Relaxed structures: BaZnInGa2

In BaZnInGa2, every In atom was replaced by Al, Cd, Hg or Pb. Each began in the structure of BaZnInGa2, and the atoms and the lattice relaxed within its symmetry.

BaZnInGa2 (Imm2), relaxed in PBEsol (our DFT code):
{"group": "Imm2", "cell": {"a": 4.521, "b": 4.532, "c": 11.234}, "sites": [["Ba", "2a", 0, 0, 0.0002], ["Ga", "2a", 0, 0, 0.3895], ["Ga", "2b", 0, 0.5, 0.7471], ["In", "2b", 0, 0.5, 0.2482], ["Zn", "2a", 0, 0, 0.6152]]}

BaZnInGa2 (Imm2), relaxed in PBEsol+D3(BJ) (GPAW):
{"group": "Imm2", "cell": {"a": 4.453, "b": 4.454, "c": 11.13}, "sites": [["Ba", "2a", 0, 0, 0.0005], ["Ga", "2a", 0, 0, 0.6095], ["Ga", "2b", 0, 0.5, 0.7532], ["In", "2b", 0, 0.5, 0.252], ["Zn", "2a", 0, 0, 0.3847]]}

BaZnInGa2 (Imm2), relaxed in rMS-RPBEl (VASP):
{"group": "Imm2", "cell": {"a": 4.63, "b": 4.638, "c": 11.318}, "sites": [["Ba", "2a", 0, 0, 0.0011], ["Ga", "2a", 0, 0, 0.387], ["Ga", "2b", 0, 0.5, 0.7464], ["In", "2b", 0, 0.5, 0.2487], ["Zn", "2a", 0, 0, 0.6169]]}

BaZnInGa2 (Imm2), relaxed in r2SCAN+SOC (our DFT code):
{"group": "Imm2", "cell": {"a": 4.568, "b": 4.589, "c": 11.344}, "sites": [["Ba", "2a", 0, 0, 0.001], ["Ga", "2a", 0, 0, 0.3881], ["Ga", "2b", 0, 0.5, 0.7472], ["In", "2b", 0, 0.5, 0.2485], ["Zn", "2a", 0, 0, 0.6153]]}

BaZnInGa2 (Imm2), relaxed in HSE06 (our DFT code):
{"group": "Imm2", "cell": {"a": 4.561, "b": 4.572, "c": 11.569}, "sites": [["Ba", "2a", 0, 0, 0.0008], ["Ga", "2a", 0, 0, 0.3888], ["Ga", "2b", 0, 0.5, 0.7487], ["In", "2b", 0, 0.5, 0.2488], ["Zn", "2a", 0, 0, 0.613]]}

BaZnInGa2 (Imm2), relaxed in HSE12s (our DFT code):
{"group": "Imm2", "cell": {"a": 4.566, "b": 4.581, "c": 11.602}, "sites": [["Ba", "2a", 0, 0, 0.0008], ["Ga", "2a", 0, 0, 0.3884], ["Ga", "2b", 0, 0.5, 0.749], ["In", "2b", 0, 0.5, 0.249], ["Zn", "2a", 0, 0, 0.6129]]}

BaZnAlGa2 (Imm2), relaxed in PBEsol (our DFT code):
{"group": "Imm2", "cell": {"a": 4.397, "b": 4.41, "c": 11.066}, "sites": [["Al", "2b", 0, 0.5, 0.2489], ["Ba", "2a", 0, 0, 0], ["Ga", "2a", 0, 0, 0.3851], ["Ga", "2b", 0, 0.5, 0.7466], ["Zn", "2a", 0, 0, 0.6195]]}

BaZnAlGa2 (Imm2), relaxed in r2SCAN+SOC (our DFT code):
{"group": "Imm2", "cell": {"a": 4.431, "b": 4.444, "c": 11.237}, "sites": [["Al", "2b", 0, 0.5, 0.2493], ["Ba", "2a", 0, 0, 0.0007], ["Ga", "2a", 0, 0, 0.3834], ["Ga", "2b", 0, 0.5, 0.7465], ["Zn", "2a", 0, 0, 0.6202]]}

BaZnAlGa2 (Imm2), relaxed in HSE06 (our DFT code):
{"group": "Imm2", "cell": {"a": 4.427, "b": 4.43, "c": 11.422}, "sites": [["Al", "2b", 0, 0.5, 0.25], ["Ba", "2a", 0, 0, 0.0009], ["Ga", "2a", 0, 0, 0.3846], ["Ga", "2b", 0, 0.5, 0.7476], ["Zn", "2a", 0, 0, 0.617]]}

BaZnAlGa2 (Imm2), relaxed in HSE12s (our DFT code):
{"group": "Imm2", "cell": {"a": 4.435, "b": 4.437, "c": 11.46}, "sites": [["Al", "2b", 0, 0.5, 0.2503], ["Ba", "2a", 0, 0, 0.001], ["Ga", "2a", 0, 0, 0.3843], ["Ga", "2b", 0, 0.5, 0.7479], ["Zn", "2a", 0, 0, 0.6167]]}

BaZnAlGa2 (Imm2), relaxed in LDA (SIESTA):
{"group": "Imm2", "cell": {"a": 4.361, "b": 4.375, "c": 10.89}, "sites": [["Al", "2b", 0, 0.5, 0.2485], ["Ba", "2a", 0, 0, 0.9987], ["Ga", "2a", 0, 0, 0.3856], ["Ga", "2b", 0, 0.5, 0.7467], ["Zn", "2a", 0, 0, 0.6206]]}

BaZnCdGa2 (Imm2), relaxed in PBEsol (our DFT code):
{"group": "Imm2", "cell": {"a": 4.484, "b": 4.545, "c": 11.158}, "sites": [["Ba", "2a", 0, 0, 0], ["Cd", "2b", 0, 0.5, 0.2499], ["Ga", "2a", 0, 0, 0.3856], ["Ga", "2b", 0, 0.5, 0.7483], ["Zn", "2a", 0, 0, 0.6163]]}

BaZnCdGa2 (Imm2), relaxed in r2SCAN+SOC (our DFT code):
{"group": "Imm2", "cell": {"a": 4.526, "b": 4.604, "c": 11.289}, "sites": [["Ba", "2a", 0, 0, 0.0005], ["Cd", "2b", 0, 0.5, 0.2498], ["Ga", "2a", 0, 0, 0.3843], ["Ga", "2b", 0, 0.5, 0.7489], ["Zn", "2a", 0, 0, 0.6165]]}

BaZnCdGa2 (Imm2), relaxed in HSE06 (our DFT code):
{"group": "Imm2", "cell": {"a": 4.539, "b": 4.651, "c": 11.382}, "sites": [["Ba", "2a", 0, 0, 0.0011], ["Cd", "2b", 0, 0.5, 0.2517], ["Ga", "2a", 0, 0, 0.3835], ["Ga", "2b", 0, 0.5, 0.749], ["Zn", "2a", 0, 0, 0.6148]]}

BaZnCdGa2 (Imm2), relaxed in HSE12s (our DFT code):
{"group": "Imm2", "cell": {"a": 4.547, "b": 4.665, "c": 11.415}, "sites": [["Ba", "2a", 0, 0, 0.0012], ["Cd", "2b", 0, 0.5, 0.2519], ["Ga", "2a", 0, 0, 0.3832], ["Ga", "2b", 0, 0.5, 0.7493], ["Zn", "2a", 0, 0, 0.6146]]}

BaZnCdGa2 (Imm2), relaxed in LDA (SIESTA):
{"group": "Imm2", "cell": {"a": 4.438, "b": 4.49, "c": 10.968}, "sites": [["Ba", "2a", 0, 0, 0.9987], ["Cd", "2b", 0, 0.5, 0.2493], ["Ga", "2a", 0, 0, 0.3864], ["Ga", "2b", 0, 0.5, 0.7479], ["Zn", "2a", 0, 0, 0.6179]]}

BaZnHgGa2 (Imm2), relaxed in PBEsol (our DFT code):
{"group": "Imm2", "cell": {"a": 4.533, "b": 4.581, "c": 10.975}, "sites": [["Ba", "2a", 0, 0, 0.0004], ["Ga", "2a", 0, 0, 0.3847], ["Ga", "2b", 0, 0.5, 0.7484], ["Hg", "2b", 0, 0.5, 0.249], ["Zn", "2a", 0, 0, 0.6176]]}

BaZnHgGa2 (Imm2), relaxed in r2SCAN+SOC (our DFT code):
{"group": "Imm2", "cell": {"a": 4.576, "b": 4.637, "c": 11.046}, "sites": [["Ba", "2a", 0, 0, 0.0009], ["Ga", "2a", 0, 0, 0.3829], ["Ga", "2b", 0, 0.5, 0.7486], ["Hg", "2b", 0, 0.5, 0.249], ["Zn", "2a", 0, 0, 0.6186]]}

BaZnHgGa2 (Imm2), relaxed in HSE06 (our DFT code):
{"group": "Imm2", "cell": {"a": 4.579, "b": 4.686, "c": 11.205}, "sites": [["Ba", "2a", 0, 0, 0.0017], ["Ga", "2a", 0, 0, 0.3825], ["Ga", "2b", 0, 0.5, 0.7489], ["Hg", "2b", 0, 0.5, 0.2511], ["Zn", "2a", 0, 0, 0.6159]]}

BaZnHgGa2 (Imm2), relaxed in HSE12s (our DFT code):
{"group": "Imm2", "cell": {"a": 4.585, "b": 4.697, "c": 11.238}, "sites": [["Ba", "2a", 0, 0, 0.0017], ["Ga", "2a", 0, 0, 0.3822], ["Ga", "2b", 0, 0.5, 0.7492], ["Hg", "2b", 0, 0.5, 0.2512], ["Zn", "2a", 0, 0, 0.6158]]}

BaZnHgGa2 (Imm2), relaxed in LDA (SIESTA):
{"group": "Imm2", "cell": {"a": 4.449, "b": 4.474, "c": 10.88}, "sites": [["Ba", "2a", 0, 0, 0.9992], ["Ga", "2a", 0, 0, 0.3858], ["Ga", "2b", 0, 0.5, 0.7481], ["Hg", "2b", 0, 0.5, 0.2488], ["Zn", "2a", 0, 0, 0.6183]]}

BaZnPbGa2 (Imm2), relaxed in PBEsol (our DFT code):
{"group": "Imm2", "cell": {"a": 4.706, "b": 4.709, "c": 10.977}, "sites": [["Ba", "2a", 0, 0, 0.0012], ["Ga", "2a", 0, 0, 0.6111], ["Ga", "2b", 0, 0.5, 0.7511], ["Pb", "2b", 0, 0.5, 0.2528], ["Zn", "2a", 0, 0, 0.3838]]}

BaZnPbGa2 (Imm2), relaxed in PBEsol+D3(BJ) (GPAW):
{"group": "Imm2", "cell": {"a": 4.618, "b": 4.622, "c": 10.888}, "sites": [["Ba", "2a", 0, 0, 0.9988], ["Ga", "2a", 0, 0, 0.39], ["Ga", "2b", 0, 0.5, 0.7479], ["Pb", "2b", 0, 0.5, 0.2475], ["Zn", "2a", 0, 0, 0.6159]]}

BaZnPbGa2 (Imm2), relaxed in rMS-RPBEl (VASP):
{"group": "Imm2", "cell": {"a": 4.779, "b": 4.788, "c": 11.155}, "sites": [["Ba", "2a", 0, 0, 0.0012], ["Ga", "2a", 0, 0, 0.6122], ["Ga", "2b", 0, 0.5, 0.752], ["Pb", "2b", 0, 0.5, 0.2523], ["Zn", "2a", 0, 0, 0.3822]]}

BaZnPbGa2 (Imm2), relaxed in r2SCAN+SOC (our DFT code):
{"group": "Imm2", "cell": {"a": 4.706, "b": 4.809, "c": 11.061}, "sites": [["Ba", "2a", 0, 0, 0.0004], ["Ga", "2a", 0, 0, 0.3874], ["Ga", "2b", 0, 0.5, 0.7482], ["Pb", "2b", 0, 0.5, 0.2487], ["Zn", "2a", 0, 0, 0.6154]]}

BaZnPbGa2 (Imm2), relaxed in HSE06 (our DFT code):
{"group": "Imm2", "cell": {"a": 4.713, "b": 4.723, "c": 11.375}, "sites": [["Ba", "2a", 0, 0, 0.9996], ["Ga", "2a", 0, 0, 0.3894], ["Ga", "2b", 0, 0.5, 0.7491], ["Pb", "2b", 0, 0.5, 0.2486], ["Zn", "2a", 0, 0, 0.6135]]}

BaZnPbGa2 (Imm2), relaxed in HSE12s (our DFT code):
{"group": "Imm2", "cell": {"a": 4.719, "b": 4.729, "c": 11.402}, "sites": [["Ba", "2a", 0, 0, 0.9996], ["Ga", "2a", 0, 0, 0.389], ["Ga", "2b", 0, 0.5, 0.7494], ["Pb", "2b", 0, 0.5, 0.2487], ["Zn", "2a", 0, 0, 0.6134]]}

BaZnPbGa2 (Imm2), relaxed in LDA (SIESTA):
{"group": "Imm2", "cell": {"a": 4.651, "b": 4.694, "c": 10.805}, "sites": [["Ba", "2a", 0, 0, 0.003], ["Ga", "2a", 0, 0, 0.6102], ["Ga", "2b", 0, 0.5, 0.7517], ["Pb", "2b", 0, 0.5, 0.2531], ["Zn", "2a", 0, 0, 0.382]]}

BaZnCdGa2 (Imm2), held on the lattice of BaZnInGa2, relaxed in r2SCAN (our DFT code):
{"group": "Imm2", "cell": {"a": 4.569, "b": 4.589, "c": 11.352}, "sites": [["Ba", "2a", 0, 0, 0.0001], ["Cd", "2b", 0, 0.5, 0.2497], ["Ga", "2a", 0, 0, 0.3847], ["Ga", "2b", 0, 0.5, 0.7485], ["Zn", "2a", 0, 0, 0.6171]]}

BaZnCdGa2 (Imm2), held on the lattice of BaZnInGa2, relaxed in PBEsol (our DFT code):
{"group": "Imm2", "cell": {"a": 4.521, "b": 4.532, "c": 11.234}, "sites": [["Ba", "2a", 0, 0, 0.9998], ["Cd", "2b", 0, 0.5, 0.2496], ["Ga", "2a", 0, 0, 0.3859], ["Ga", "2b", 0, 0.5, 0.7482], ["Zn", "2a", 0, 0, 0.6167]]}

BaZnCdGa2 (Imm2), held on the lattice of BaZnInGa2, relaxed in r2SCAN+SOC (our DFT code):
{"group": "Imm2", "cell": {"a": 4.568, "b": 4.589, "c": 11.344}, "sites": [["Ba", "2a", 0, 0, 0.0002], ["Cd", "2b", 0, 0.5, 0.2497], ["Ga", "2a", 0, 0, 0.3846], ["Ga", "2b", 0, 0.5, 0.7485], ["Zn", "2a", 0, 0, 0.6172]]}

BaZnCdGa2 (Imm2), held on the lattice of BaZnInGa2, relaxed in HSE06 (our DFT code):
{"group": "Imm2", "cell": {"a": 4.56, "b": 4.574, "c": 11.566}, "sites": [["Ba", "2a", 0, 0, 0.0001], ["Cd", "2b", 0, 0.5, 0.2509], ["Ga", "2a", 0, 0, 0.3844], ["Ga", "2b", 0, 0.5, 0.7493], ["Zn", "2a", 0, 0, 0.6153]]}

BaZnCdGa2 (Imm2), held on the lattice of BaZnInGa2, relaxed in HSE12s (our DFT code):
{"group": "Imm2", "cell": {"a": 4.566, "b": 4.581, "c": 11.602}, "sites": [["Ba", "2a", 0, 0, 0.0001], ["Cd", "2b", 0, 0.5, 0.2511], ["Ga", "2a", 0, 0, 0.3842], ["Ga", "2b", 0, 0.5, 0.7496], ["Zn", "2a", 0, 0, 0.6151]]}

BaZnCdGa2 (Imm2), held on the lattice of BaZnInGa2, relaxed in LDA (SIESTA):
{"group": "Imm2", "cell": {"a": 4.489, "b": 4.496, "c": 11.026}, "sites": [["Ba", "2a", 0, 0, 0.0018], ["Cd", "2b", 0, 0.5, 0.2512], ["Ga", "2a", 0, 0, 0.6135], ["Ga", "2b", 0, 0.5, 0.7523], ["Zn", "2a", 0, 0, 0.3812]]}
